Relaxed structures: HfZrSi2O8

In HfZrSi2O8, one Si atom in 6 (site 1 of 2) was replaced by Ga, Ge or Bi. All runs used one cell of 36 atoms, in which the atoms and the lattice relaxed.

Ga substituting for Si (site 1 of 2) in HfZrSi2O8 (I-4m2), 1 in 6, spin-polarized, relaxed in PBEsol (VASP):
{"group": "I-4m2", "cell": {"a": 6.599, "c": 18.199}, "sites": [["Ga", "2a", 0, 0, 0], ["Hf", "2b", 0, 0, 0.5], ["Hf", "4e", 0, 0, 0.167], ["O", "8i", 0, 0.1826, 0.6064], ["O", "8i", 0, 0.1849, 0.2729], ["O", "8i", 0, 0.1918, 0.9302], ["O", "8i", 0, 0.3132, 0.8078], ["O", "8i", 0, 0.3137, 0.477], ["O", "8i", 0, 0.3157, 0.1433], ["Si", "2d", 0, 0.5, 0.75], ["Si", "4e", 0, 0, 0.333], ["Si", "4f", 0, 0.5, 0.0825], ["Zr", "2c", 0, 0.5, 0.25], ["Zr", "4f", 0, 0.5, 0.5871]]}

Ge substituting for Si (site 1 of 2) in HfZrSi2O8 (I-4m2), 1 in 6, relaxed in PBEsol (VASP):
{"group": "I-4m2", "cell": {"a": 6.605, "c": 18.059}, "sites": [["Ge", "2c", 0, 0.5, 0.25], ["Hf", "2d", 0, 0.5, 0.75], ["Hf", "4f", 0, 0.5, 0.0811], ["O", "8i", 0, 0.1852, 0.727], ["O", "8i", 0, 0.1854, 0.3939], ["O", "8i", 0, 0.1858, 0.0592], ["O", "8i", 0, 0.3115, 0.1833], ["O", "8i", 0, 0.3162, 0.5229], ["O", "8i", 0, 0.3167, 0.8557], ["Si", "2a", 0, 0, 0], ["Si", "4e", 0, 0, 0.3336], ["Si", "4f", 0, 0.5, 0.5837], ["Zr", "2b", 0, 0, 0.5], ["Zr", "4e", 0, 0, 0.1649]]}

Bi substituting for Si (site 1 of 2) in HfZrSi2O8 (I-4m2), 1 in 6, spin-polarized, relaxed in PBEsol (VASP):
36
Lattice="0.0337 6.6129 -0.0668 6.6123 0.0337 -0.0675 3.4174 3.4168 -9.2598" pbc="T T T"
O 8.14 3.921 -9.281
O 5.586 3.491 -9.036
O 5.501 6.73 -8.214
O 7.945 6.779 -8.236
Bi 7.127 2.994 -7.763
Hf 3.433 6.688 -7.762
O 3.375 8.789 -7.355
O 3.39 4.62 -7.31
O 6.63 4.535 -6.488
O 6.234 8.594 -6.311
Si 3.358 3.409 -6.184
Zr 6.674 6.549 -6.157
O 8.759 6.726 -5.88
O 4.562 6.602 -5.809
O 2.072 3.323 -5.138
O 4.505 3.459 -5.012
Si 3.354 6.666 -4.707
Hf 6.589 3.345 -4.615
O 6.694 5.429 -4.273
O 6.755 7.897 -4.216
O 3.305 5.47 -3.575
O 3.382 7.902 -3.624
Si 6.699 6.651 -3.2
Zr 3.312 3.391 -3.133
O 1.234 3.399 -2.69
O 5.415 3.356 -2.708
O 5.454 6.595 -2.183
O 1.309 6.622 -2.06
Hf 3.392 6.727 -1.717
Si 6.651 3.384 -1.626
O 3.245 2.199 -1.253
O 3.38 4.633 -1.126
O 6.715 2.175 -0.524
O 6.625 4.59 -0.519
Zr 0.188 6.642 -0.177
Si 3.294 3.346 -0.081
